Relaxed structures: TiNiGe

In TiNiGe, every Ni atom was replaced by Si or Zr. Each began in the structure of TiNiGe, and the atoms and the lattice relaxed within its symmetry.

TiSiGe (Pnma), relaxed in PBEsol (VASP):
{"group": "Pnma", "cell": {"a": 6.854, "b": 3.042, "c": 8.496}, "sites": [["Ge", "4c", 0.1313, 0.25, 0.083], ["Si", "4c", 0.1182, 0.25, 0.4174], ["Ti", "4c", 0.1245, 0.25, 0.7513]]}

TiSiGe (Pnma), held on the lattice of TiNiGe, relaxed in PBEsol (VASP):
{"group": "Pnma", "cell": {"a": 6.179, "b": 3.708, "c": 7.075}, "sites": [["Ge", "4c", 0.2134, 0.25, 0.1236], ["Si", "4c", 0.1333, 0.25, 0.4425], ["Ti", "4c", 0.065, 0.25, 0.7998]]}
